PbLaPSe (R3m)

This crystal was built from SrLaPSe (R3m) by replacing Sr by Pb.

The geometry is from HSE06 (our DFT code, 420 eV cutoff) under symmetry constraints. Single-point runs followed with RPA@r2SCAN (VASP). Values from r2SCAN (our DFT code) follow a separate relaxation.

Computing times, on virtual CPUs of a shared AMD EPYC server
Method | k-points | One run
HSE06 (our DFT code) | 7×7×7 | 75 s on 4 CPUs
HSE06 (VASP) | 4×4×4 | not given
r2SCAN (our DFT code) | 7×7×7 | 39 s on 1 CPU
mTASK (VASP) | 7×7×7 | not given
LAK (VASP) | 7×7×7 | not given
DD-RSH-CAM (VASP) | 4×4×4 | not given
RPA@r2SCAN (VASP) | n/a | not given
One run is the wall time to compute the 4-atom cell from scratch, at fixed geometry with those k-points, plus any analysis of its bands, orbitals and charges, which differs between methods. One run of DD-RSH-CAM (VASP) leaves out the run for its permittivity. Semilocal runs correct the energies, forces and stresses of HSE06 (VASP) for a coarse k-mesh, and a single run's time leaves them out. The RPA's time for a cell covers about twenty starts of its program, on the primitive cell and several k-meshes, which count as one run.

Spin-orbit coupling is left out of the properties listed below, though the crystal holds Pb. The formation energy's elemental references include orthorhombic P. The RPA's numerical error is about 5 meV per atom in a crystal with a clear gap and 15 in one without, or at times three times that, so it doesn't resolve smaller differences.

Trigonal, R3m (No. 160, hexagonal axes), with a = 4.287 Å, c = 21.801 Å
P 3a (0, 0, 0.7477)
Se 3a (0, 0, 0.2365)
Pb 3a (0, 0, 0.0090)
La 3a (0, 0, 0.4920)

La has 3 P at 3.00 and 3 Se at 3.00 Å.

Property | HSE06 | r2SCAN | RPA@r2SCAN
Band gap (eV) | 1.23 | 1.14 | n/a
Formation energy (eV/atom) | −1.255 | −1.312 | −1.213
Volume per atom (Å³) | 28.91 | 29.16 | n/a
Harmonic-mean electron mass (m_e) | 0.503 | 0.611 | n/a
Harmonic-mean hole mass (m_e) | 0.24 | 0.28 | n/a

In HSE06 the gap is indirect; the valence edge is mainly P p, Se p and Pb s; the conduction edge is mainly La d. mTASK in the program VASP disagrees on the band gap, giving 1.77 eV. Local-orbital PBEsol in the program SIESTA disagrees on the band gap, giving 0.77 eV.

At 0 K, PBEsol in our DFT code finds no imaginary vibration at the zone centre.